Relaxed structures: RbCaH2F

A uniaxial stress strained RbCaH2F along [100]. Positive strain is tensile. The atoms and the rest of the lattice relaxed, so that the only stress is the imposed one.

RbCaH2F (P4/mmm), relaxed in N12 (VASP):
{"group": "P4/mmm", "cell": {"a": 4.464, "c": 4.43}, "sites": [["Ca", "1d", 0.5, 0.5, 0.5], ["F", "1c", 0.5, 0.5, 0], ["H", "2e", 0, 0.5, 0.5], ["Rb", "1a", 0, 0, 0]]}

RbCaH2F (P4/mmm), relaxed in r2SCAN+D4 (our DFT code):
{"group": "P4/mmm", "cell": {"a": 4.476, "c": 4.457}, "sites": [["Ca", "1d", 0.5, 0.5, 0.5], ["F", "1c", 0.5, 0.5, 0], ["H", "2e", 0, 0.5, 0.5], ["Rb", "1a", 0, 0, 0]]}

RbCaH2F (P4/mmm), relaxed in LDA (CP2K):
{"group": "P4/mmm", "cell": {"a": 4.317, "c": 4.424}, "sites": [["Ca", "1d", 0.5, 0.5, 0.5], ["F", "1c", 0.5, 0.5, 0], ["H", "2e", 0, 0.5, 0.5], ["Rb", "1a", 0, 0, 0]]}

RbCaH2F (P4/mmm), -0.8% uniaxial strain along [100], relaxed in r2SCAN (our DFT code):
{"group": "Pmmm", "cell": {"a": 4.456, "b": 4.468, "c": 4.496}, "sites": [["Ca", "1h", 0.5, 0.5, 0.5], ["F", "1d", 0.5, 0, 0.5], ["H", "1f", 0.5, 0.5, 0], ["H", "1g", 0, 0.5, 0.5], ["Rb", "1a", 0, 0, 0]]}

RbCaH2F (P4/mmm), -0.8% uniaxial strain along [100], relaxed in PBEsol (our DFT code):
{"group": "Pmmm", "cell": {"a": 4.429, "b": 4.433, "c": 4.473}, "sites": [["Ca", "1h", 0.5, 0.5, 0.5], ["F", "1g", 0, 0.5, 0.5], ["H", "1d", 0.5, 0, 0.5], ["H", "1f", 0.5, 0.5, 0], ["Rb", "1a", 0, 0, 0]]}

RbCaH2F (P4/mmm), -0.8% uniaxial strain along [100], relaxed in N12 (VASP):
{"group": "Pmmm", "cell": {"a": 4.428, "b": 4.435, "c": 4.469}, "sites": [["Ca", "1h", 0.5, 0.5, 0.5], ["F", "1d", 0.5, 0, 0.5], ["H", "1f", 0.5, 0.5, 0], ["H", "1g", 0, 0.5, 0.5], ["Rb", "1a", 0, 0, 0]]}

RbCaH2F (P4/mmm), -0.8% uniaxial strain along [100], relaxed in LDA (CP2K):
{"group": "Pmmm", "cell": {"a": 4.282, "b": 4.321, "c": 4.429}, "sites": [["Ca", "1h", 0.5, 0.5, 0.5], ["F", "1f", 0.5, 0.5, 0], ["H", "1d", 0.5, 0, 0.5], ["H", "1g", 0, 0.5, 0.5], ["Rb", "1a", 0, 0, 0]]}

RbCaH2F (P4/mmm), +0.8% uniaxial strain along [100], relaxed in r2SCAN (our DFT code):
{"group": "Pmmm", "cell": {"a": 4.459, "b": 4.488, "c": 4.528}, "sites": [["Ca", "1h", 0.5, 0.5, 0.5], ["F", "1g", 0, 0.5, 0.5], ["H", "1d", 0.5, 0, 0.5], ["H", "1f", 0.5, 0.5, 0], ["Rb", "1a", 0, 0, 0]]}

RbCaH2F (P4/mmm), +0.8% uniaxial strain along [100], relaxed in PBEsol (our DFT code):
{"group": "Pmmm", "cell": {"a": 4.42, "b": 4.465, "c": 4.505}, "sites": [["Ca", "1h", 0.5, 0.5, 0.5], ["F", "1g", 0, 0.5, 0.5], ["H", "1d", 0.5, 0, 0.5], ["H", "1f", 0.5, 0.5, 0], ["Rb", "1a", 0, 0, 0]]}

RbCaH2F (P4/mmm), +0.8% uniaxial strain along [100], relaxed in N12 (VASP):
{"group": "Pmmm", "cell": {"a": 4.426, "b": 4.46, "c": 4.5}, "sites": [["Ca", "1h", 0.5, 0.5, 0.5], ["F", "1g", 0, 0.5, 0.5], ["H", "1d", 0.5, 0, 0.5], ["H", "1f", 0.5, 0.5, 0], ["Rb", "1a", 0, 0, 0]]}

RbCaH2F (P4/mmm), +0.8% uniaxial strain along [100], relaxed in LDA (CP2K):
{"group": "Pmmm", "cell": {"a": 4.313, "b": 4.351, "c": 4.419}, "sites": [["Ca", "1h", 0.5, 0.5, 0.5], ["F", "1f", 0.5, 0.5, 0], ["H", "1d", 0.5, 0, 0.5], ["H", "1g", 0, 0.5, 0.5], ["Rb", "1a", 0, 0, 0]]}

RbCaH2F (P4/mmm), +1.6% uniaxial strain along [100], relaxed in r2SCAN (our DFT code):
{"group": "Pmmm", "cell": {"a": 4.455, "b": 4.484, "c": 4.564}, "sites": [["Ca", "1h", 0.5, 0.5, 0.5], ["F", "1g", 0, 0.5, 0.5], ["H", "1d", 0.5, 0, 0.5], ["H", "1f", 0.5, 0.5, 0], ["Rb", "1a", 0, 0, 0]]}

RbCaH2F (P4/mmm), +1.6% uniaxial strain along [100], relaxed in PBEsol (our DFT code):
{"group": "Pmmm", "cell": {"a": 4.416, "b": 4.461, "c": 4.541}, "sites": [["Ca", "1h", 0.5, 0.5, 0.5], ["F", "1g", 0, 0.5, 0.5], ["H", "1d", 0.5, 0, 0.5], ["H", "1f", 0.5, 0.5, 0], ["Rb", "1a", 0, 0, 0]]}

RbCaH2F (P4/mmm), +1.6% uniaxial strain along [100], relaxed in N12 (VASP):
{"group": "Pmmm", "cell": {"a": 4.421, "b": 4.455, "c": 4.536}, "sites": [["Ca", "1h", 0.5, 0.5, 0.5], ["F", "1g", 0, 0.5, 0.5], ["H", "1d", 0.5, 0, 0.5], ["H", "1f", 0.5, 0.5, 0], ["Rb", "1a", 0, 0, 0]]}

RbCaH2F (P4/mmm), +1.6% uniaxial strain along [100], relaxed in r2SCAN+D4 (our DFT code):
{"group": "Pmmm", "cell": {"a": 4.448, "b": 4.468, "c": 4.548}, "sites": [["Ca", "1h", 0.5, 0.5, 0.5], ["F", "1g", 0, 0.5, 0.5], ["H", "1d", 0.5, 0, 0.5], ["H", "1f", 0.5, 0.5, 0], ["Rb", "1a", 0, 0, 0]]}

RbCaH2F (P4/mmm), +1.6% uniaxial strain along [100], relaxed in LDA (CP2K):
{"group": "Pmmm", "cell": {"a": 4.309, "b": 4.386, "c": 4.414}, "sites": [["Ca", "1h", 0.5, 0.5, 0.5], ["F", "1f", 0.5, 0.5, 0], ["H", "1d", 0.5, 0, 0.5], ["H", "1g", 0, 0.5, 0.5], ["Rb", "1a", 0, 0, 0]]}

RbCaH2F (P4/mmm), +1.6% uniaxial strain along [100], other dimensions held, relaxed in r2SCAN (our DFT code):
{"group": "Pmmm", "cell": {"a": 4.464, "b": 4.492, "c": 4.564}, "sites": [["Ca", "1h", 0.5, 0.5, 0.5], ["F", "1g", 0, 0.5, 0.5], ["H", "1d", 0.5, 0, 0.5], ["H", "1f", 0.5, 0.5, 0], ["Rb", "1a", 0, 0, 0]]}

RbCaH2F (P4/mmm), +1.6% uniaxial strain along [100], other dimensions held, relaxed in PBEsol (our DFT code):
{"group": "Pmmm", "cell": {"a": 4.424, "b": 4.469, "c": 4.541}, "sites": [["Ca", "1h", 0.5, 0.5, 0.5], ["F", "1g", 0, 0.5, 0.5], ["H", "1d", 0.5, 0, 0.5], ["H", "1f", 0.5, 0.5, 0], ["Rb", "1a", 0, 0, 0]]}

RbCaH2F (P4/mmm), +1.6% uniaxial strain along [100], other dimensions held, relaxed in N12 (VASP):
{"group": "Pmmm", "cell": {"a": 4.43, "b": 4.464, "c": 4.536}, "sites": [["Ca", "1h", 0.5, 0.5, 0.5], ["F", "1g", 0, 0.5, 0.5], ["H", "1d", 0.5, 0, 0.5], ["H", "1f", 0.5, 0.5, 0], ["Rb", "1a", 0, 0, 0]]}

RbCaH2F (P4/mmm), +1.6% uniaxial strain along [100], other dimensions held, relaxed in LDA (CP2K):
{"group": "Pmmm", "cell": {"a": 4.317, "b": 4.386, "c": 4.424}, "sites": [["Ca", "1h", 0.5, 0.5, 0.5], ["F", "1f", 0.5, 0.5, 0], ["H", "1d", 0.5, 0, 0.5], ["H", "1g", 0, 0.5, 0.5], ["Rb", "1a", 0, 0, 0]]}
